Relaxed structures: Zr4TiIn3

Films of Zr4TiIn3 with (100) faces were cut to different thicknesses. Each has the bulk's composition, and bare surfaces. Indices refer to the conventional cell of the ordered crystal (I4/mmm). On the tetragonal axes of the simpler crystal in which Ti and In aren't told apart, (100) is of the type {110}. The in-plane lattice was held at the bulk's, and all atoms relaxed.

Zr4TiIn3 (I4/mmm), relaxed in PBEsol:
{"group": "I4/mmm", "cell": {"a": 4.326, "c": 17.765}, "sites": [["In", "2b", 0, 0, 0.5], ["In", "4e", 0, 0, 0.2496], ["Ti", "2a", 0, 0, 0], ["Zr", "8g", 0, 0.5, 0.121]]}

The (100) surface of Zr4TiIn3 (I4/mmm), 4.3 Å film, relaxed in r2SCAN:
16
Lattice="17.982 0 0 0 4.375 0 0 0 15.1633" pbc="T T F"
Zr 2.214 0 6.423
Zr 15.768 0 6.423
In 0 2.188 6.376
In 4.522 2.188 6.449
In 13.46 2.188 6.449
Zr 6.787 0 6.627
Zr 11.195 0 6.627
Ti 8.991 2.188 6.928
Ti 0 0 8.236
Zr 2.204 2.188 8.537
Zr 15.778 2.188 8.537
In 4.469 0 8.714
In 13.513 0 8.714
Zr 6.777 2.188 8.741
Zr 11.205 2.188 8.741
In 8.991 0 8.787

The (100) surface of Zr4TiIn3 (I4/mmm), 4.3 Å film, relaxed in PBEsol:
16
Lattice="17.7642 0 0 0 4.3261 0 0 0 15.1633" pbc="T T F"
Zr 2.179 0 6.431
Zr 15.585 0 6.431
In 0 2.163 6.357
In 4.473 2.163 6.462
In 13.291 2.163 6.462
Zr 6.727 0 6.637
Zr 11.037 0 6.637
Ti 8.882 2.163 6.928
Ti 0 0 8.235
Zr 2.155 2.163 8.526
Zr 15.61 2.163 8.526
In 4.409 0 8.701
In 13.355 0 8.701
Zr 6.703 2.163 8.733
Zr 11.061 2.163 8.733
In 8.882 0 8.807

The (100) surface of Zr4TiIn3 (I4/mmm), 6.5 Å film, relaxed in r2SCAN:
24
Lattice="17.982 0 0 0 4.375 0 0 0 17.3267" pbc="T T F"
Zr 6.924 0 6.427
Zr 11.058 0 6.427
In 4.577 2.188 6.379
In 13.405 2.188 6.379
Zr 2.176 0 6.625
Zr 15.806 0 6.625
In 0 2.188 6.632
Ti 8.991 2.188 6.69
Ti 0 0 8.663
In 4.636 0 8.663
In 8.991 0 8.663
In 13.346 0 8.663
Zr 2.439 2.188 8.663
Zr 6.824 2.188 8.663
Zr 11.158 2.188 8.663
Zr 15.543 2.188 8.663
Ti 8.991 2.188 10.637
Zr 2.176 0 10.702
Zr 15.806 0 10.702
In 0 2.188 10.694
Zr 6.924 0 10.9
Zr 11.058 0 10.9
In 4.577 2.188 10.947
In 13.405 2.188 10.947

The (100) surface of Zr4TiIn3 (I4/mmm), 6.5 Å film, relaxed in PBEsol:
24
Lattice="17.7642 0 0 0 4.3261 0 0 0 17.3267" pbc="T T F"
In 4.513 2.163 6.401
In 13.251 2.163 6.401
Zr 6.837 0 6.467
Zr 10.927 0 6.467
Zr 2.142 0 6.649
Zr 15.622 0 6.649
In 0 2.163 6.617
Ti 8.882 2.163 6.697
Ti 0 0 8.663
In 4.568 0 8.663
In 8.882 0 8.663
In 13.196 0 8.663
Zr 2.379 2.163 8.663
Zr 6.741 2.163 8.663
Zr 11.023 2.163 8.663
Zr 15.385 2.163 8.663
Ti 8.882 2.163 10.63
Zr 2.142 0 10.678
Zr 15.622 0 10.678
In 0 2.163 10.71
Zr 6.837 0 10.86
Zr 10.927 0 10.86
In 4.513 2.163 10.926
In 13.251 2.163 10.926

The (100) surface of Zr4TiIn3 (I4/mmm), 8.7 Å film, relaxed in r2SCAN:
32
Lattice="17.982 0 0 0 4.375 0 0 0 19.49" pbc="T T F"
In 4.588 2.188 6.347
In 13.394 2.188 6.347
In 0 2.188 6.423
Zr 2.182 0 6.465
Zr 6.919 0 6.548
Zr 11.063 0 6.548
Zr 15.8 0 6.465
Ti 8.991 2.188 6.846
Ti 0 0 8.46
In 4.531 0 8.561
In 13.451 0 8.561
Zr 2.276 2.188 8.557
Zr 15.706 2.188 8.557
Zr 6.791 2.188 8.736
Zr 11.191 2.188 8.736
In 8.991 0 8.827
In 0 2.188 10.663
Zr 2.2 0 10.754
Zr 15.782 0 10.754
Zr 6.715 0 10.933
Zr 11.267 0 10.933
In 4.46 2.188 10.929
In 13.522 2.188 10.929
Ti 8.991 2.188 11.03
Ti 0 0 12.644
Zr 2.072 2.188 12.942
Zr 15.91 2.188 12.942
Zr 6.809 2.188 13.025
Zr 11.173 2.188 13.025
In 4.403 0 13.143
In 8.991 0 13.067
In 13.579 0 13.143

The (100) surface of Zr4TiIn3 (I4/mmm), 8.7 Å film, relaxed in PBEsol:
32
Lattice="17.7642 0 0 0 4.3261 0 0 0 19.49" pbc="T T F"
In 0 2.163 6.449
In 4.53 2.163 6.376
In 13.234 2.163 6.376
Zr 2.151 0 6.514
Zr 15.614 0 6.514
Zr 6.841 0 6.579
Zr 10.923 0 6.579
Ti 8.882 2.163 6.867
Ti 0 0 8.5
In 4.473 0 8.578
In 13.291 0 8.578
Zr 2.245 2.163 8.58
Zr 15.519 2.163 8.58
Zr 6.711 2.163 8.741
Zr 11.053 2.163 8.741
In 8.882 0 8.83
Zr 2.171 0 10.749
Zr 15.593 0 10.749
In 0 2.163 10.66
Zr 6.637 0 10.91
Zr 11.127 0 10.91
In 4.409 2.163 10.912
In 13.355 2.163 10.912
Ti 8.882 2.163 10.99
Ti 0 0 12.623
Zr 2.041 2.163 12.911
Zr 15.723 2.163 12.911
In 8.882 0 13.041
Zr 6.731 2.163 12.976
Zr 11.033 2.163 12.976
In 4.352 0 13.114
In 13.412 0 13.114

The (100) surface of Zr4TiIn3 (I4/mmm), 10.8 Å film, relaxed in r2SCAN:
40
Lattice="17.982 0 0 0 4.375 0 0 0 21.6533" pbc="T T F"
In 4.513 2.188 6.353
In 13.469 2.188 6.353
Zr 6.868 0 6.456
Zr 11.114 0 6.456
In 0 2.188 6.525
Zr 2.149 0 6.559
Zr 15.833 0 6.559
Ti 8.991 2.188 6.702
Ti 0 0 8.592
In 4.533 0 8.552
In 13.449 0 8.552
Zr 6.813 2.188 8.629
Zr 11.169 2.188 8.629
In 8.991 0 8.671
Zr 2.252 2.188 8.673
Zr 15.73 2.188 8.673
Zr 2.242 0 10.827
Zr 6.789 0 10.827
Zr 11.193 0 10.827
Zr 15.74 0 10.827
In 0 2.188 10.827
In 4.541 2.188 10.827
Ti 8.991 2.188 10.827
In 13.441 2.188 10.827
In 8.991 0 12.982
Zr 2.252 2.188 12.98
Zr 6.813 2.188 13.024
Zr 11.169 2.188 13.024
Zr 15.73 2.188 12.98
Ti 0 0 13.061
In 4.533 0 13.101
In 13.449 0 13.101
Ti 8.991 2.188 14.952
Zr 2.149 0 15.094
Zr 15.833 0 15.094
In 0 2.188 15.128
Zr 6.868 0 15.198
Zr 11.114 0 15.198
In 4.513 2.188 15.3
In 13.469 2.188 15.3

The (100) surface of Zr4TiIn3 (I4/mmm), 10.8 Å film, relaxed in PBEsol:
40
Lattice="17.7642 0 0 0 4.3261 0 0 0 21.6533" pbc="T T F"
In 4.457 2.163 6.395
In 13.307 2.163 6.395
Zr 6.789 0 6.507
Zr 10.975 0 6.507
Zr 2.125 0 6.609
Zr 15.64 0 6.609
In 0 2.163 6.554
Ti 8.882 2.163 6.738
Ti 0 0 8.622
In 4.475 0 8.585
In 13.289 0 8.585
In 8.882 0 8.688
Zr 2.217 2.163 8.697
Zr 6.735 2.163 8.651
Zr 11.029 2.163 8.651
Zr 15.547 2.163 8.697
Zr 2.201 0 10.827
Zr 6.725 0 10.827
Zr 11.039 0 10.827
Zr 15.563 0 10.827
In 0 2.163 10.827
In 4.489 2.163 10.827
Ti 8.882 2.163 10.827
In 13.275 2.163 10.827
Ti 0 0 13.031
In 8.882 0 12.965
Zr 2.217 2.163 12.956
Zr 6.735 2.163 13.002
Zr 11.029 2.163 13.002
Zr 15.547 2.163 12.956
In 4.475 0 13.068
In 13.289 0 13.068
Ti 8.882 2.163 14.916
Zr 2.125 0 15.045
Zr 15.64 0 15.045
Zr 6.789 0 15.146
Zr 10.975 0 15.146
In 0 2.163 15.1
In 4.457 2.163 15.258
In 13.307 2.163 15.258
